Relaxed structures: Ti4CN3

In Ti4CN3, one C atom in 4 was replaced by O, F or S. All runs used one cell of 32 atoms, in which the atoms and the lattice relaxed.

O substituting for C in Ti4CN3 (Pm-3m), 1 in 4, relaxed in PBEsol (VASP):
{"group": "Im-3m", "cell": {"a": 8.452}, "sites": [["C", "6b", 0, 0, 0.5], ["N", "24h", 0, 0.2484, 0.2484], ["O", "2a", 0, 0, 0], ["Ti", "8c", 0.25, 0.25, 0.25], ["Ti", "12d", 0, 0.25, 0.5], ["Ti", "12e", 0, 0, 0.2592]]}

F substituting for C in Ti4CN3 (Pm-3m), 1 in 4, relaxed in PBEsol (VASP):
{"group": "Im-3m", "cell": {"a": 8.483}, "sites": [["C", "6b", 0, 0, 0.5], ["F", "2a", 0, 0, 0], ["N", "24h", 0, 0.2473, 0.2473], ["Ti", "8c", 0.25, 0.25, 0.25], ["Ti", "12d", 0, 0.25, 0.5], ["Ti", "12e", 0, 0, 0.2682]]}

S substituting for C in Ti4CN3 (Pm-3m), 1 in 4, relaxed in PBEsol (VASP):
{"group": "Im-3m", "cell": {"a": 8.545}, "sites": [["C", "6b", 0, 0, 0.5], ["N", "24h", 0, 0.2501, 0.2501], ["S", "2a", 0, 0, 0], ["Ti", "8c", 0.25, 0.25, 0.25], ["Ti", "12d", 0, 0.25, 0.5], ["Ti", "12e", 0, 0, 0.2685]]}
